CsB2C6 (Amm2)

The starting structure is that of CsC8 (P6/mmm), with 1/4 of the C replaced by B in one ordered arrangement.

How was it computed?
GPAW relaxed the cell in PBE, with GPAW's PBE PAW data sets, plane waves to 500 eV, Gaussian smearing of 0.1 eV. A copy was also relaxed with the machine-learned potential PET-OMat-S.

Computing times, on virtual CPUs of a shared server
Method | k-points | One run
PBE (GPAW) | 5×7×7 | 3.8 min on 2 CPUs
r2SCAN (VASP) | 5×7×7 | not given
PET-OMat-S | n/a | under 1 s on 1 CPU
One run is the wall time to compute the 9-atom cell from scratch, at fixed geometry with those k-points, plus any analysis of its bands, orbitals and charges, which differs between methods.

The density of states is a broadened average over interpolated bands, and can be 20% or more from the value at the Fermi level itself. The formation energy's elemental references include diamond-cubic C. A review of the runs doubts the density of states from PBE (GPAW) and r2SCAN (VASP), as the k-mesh, or the interpolation on it, may be too coarse.

Where are the atoms?
Orthorhombic, Amm2 (No. 38), with a = 6.100 Å, b = 5.100 Å, c = 9.052 Å
B 4d (0, 0.250, 0.414)
C 2a (0, 0, 0.165), 4d (0, 0.250, 0.084), 2a (0, 0, 0.822), 2a (0, 0, 0.322), 2a (0, 0, 0.665)
Cs 2b (1/2, 0, 0.032)

What does the calculation predict?
Formation energy (eV/atom): PBE gives −0.086, PET-OMat-S gives −0.090
Volume per atom (Å³): PBE gives 15.64, PET-OMat-S gives 15.85
Density of states at E_F (states/eV per atom): PBE gives 0.23

It has no band gap in PBE, and the states at the Fermi level are mainly C p.

What is known of its stability?
At 0 K, PET-OMat-S finds it unstable, with imaginary vibration at the zone centre (down to 49i cm⁻¹).